Relaxed structures: Ca2FeO3Cl

In Ca2FeO3Cl, every Ca atom was replaced by Sr or Cd. Each began in the structure of Ca2FeO3Cl, and the atoms and the lattice relaxed within its symmetry.

Ca2FeO3Cl (P4/nmm), spin-polarized, relaxed in r2SCAN+D3(BJ) (VASP):
{"group": "P4/nmm", "origin": 2, "cell": {"a": 3.825, "c": 13.554}, "sites": [["Ca", "2c", 0.25, 0.25, 0.0963], ["Ca", "2c", 0.25, 0.25, 0.3416], ["Cl", "2c", 0.25, 0.25, 0.5755], ["Fe", "2c", 0.25, 0.25, 0.7924], ["O", "2c", 0.25, 0.25, 0.9312], ["O", "4f", 0.25, 0.75, 0.2317]]}

Ca2FeO3Cl (P4/nmm), spin-polarized, relaxed in rev-vdW-DF2 (VASP):
{"group": "P4/nmm", "origin": 2, "cell": {"a": 3.796, "c": 13.723}, "sites": [["Ca", "2c", 0.25, 0.25, 0.0946], ["Ca", "2c", 0.25, 0.25, 0.3398], ["Cl", "2c", 0.25, 0.25, 0.5762], ["Fe", "2c", 0.25, 0.25, 0.7918], ["O", "2c", 0.25, 0.25, 0.9314], ["O", "4f", 0.25, 0.75, 0.2305]]}

Sr2FeO3Cl (P4/nmm), spin-polarized, relaxed in r2SCAN+D3(BJ) (VASP):
{"group": "P4/nmm", "origin": 2, "cell": {"a": 3.928, "c": 14.224}, "sites": [["Cl", "2c", 0.25, 0.25, 0.5742], ["Fe", "2c", 0.25, 0.25, 0.7925], ["O", "2c", 0.25, 0.25, 0.9251], ["O", "4f", 0.25, 0.75, 0.2307], ["Sr", "2c", 0.25, 0.25, 0.0977], ["Sr", "2c", 0.25, 0.25, 0.3455]]}

Sr2FeO3Cl (P4/nmm), spin-polarized, relaxed in rev-vdW-DF2 (VASP):
{"group": "P4/nmm", "origin": 2, "cell": {"a": 3.898, "c": 14.374}, "sites": [["Cl", "2c", 0.25, 0.25, 0.5738], ["Fe", "2c", 0.25, 0.25, 0.7917], ["O", "2c", 0.25, 0.25, 0.9252], ["O", "4f", 0.25, 0.75, 0.2296], ["Sr", "2c", 0.25, 0.25, 0.0968], ["Sr", "2c", 0.25, 0.25, 0.3444]]}

Cd2FeO3Cl (P4/nmm), spin-polarized, unstable to distortion according to a learned potential, relaxed in rev-vdW-DF2 (VASP):
{"group": "P4/nmm", "origin": 2, "cell": {"a": 3.773, "c": 13.793}, "sites": [["Cd", "2c", 0.25, 0.25, 0.091], ["Cd", "2c", 0.25, 0.25, 0.3419], ["Cl", "2c", 0.25, 0.25, 0.5774], ["Fe", "2c", 0.25, 0.25, 0.7947], ["O", "2c", 0.25, 0.25, 0.9325], ["O", "4f", 0.25, 0.75, 0.2301]]}

Sr2FeO3Cl (P4/nmm), held on the lattice of Ca2FeO3Cl, spin-polarized, relaxed in r2SCAN+D3(BJ) (VASP):
{"group": "P4/nmm", "origin": 2, "cell": {"a": 3.825, "c": 13.548}, "sites": [["Cl", "2c", 0.25, 0.25, 0.5698], ["Fe", "2c", 0.25, 0.25, 0.7866], ["O", "2c", 0.25, 0.25, 0.9247], ["O", "4f", 0.25, 0.75, 0.2361], ["Sr", "2c", 0.25, 0.25, 0.0993], ["Sr", "2c", 0.25, 0.25, 0.3527]]}

Sr2FeO3Cl (P4/nmm), held on the lattice of Ca2FeO3Cl, spin-polarized, relaxed in rev-vdW-DF2 (VASP):
{"group": "P4/nmm", "origin": 2, "cell": {"a": 3.796, "c": 13.732}, "sites": [["Cl", "2c", 0.25, 0.25, 0.5686], ["Fe", "2c", 0.25, 0.25, 0.7857], ["O", "2c", 0.25, 0.25, 0.9248], ["O", "4f", 0.25, 0.75, 0.2352], ["Sr", "2c", 0.25, 0.25, 0.0981], ["Sr", "2c", 0.25, 0.25, 0.3521]]}
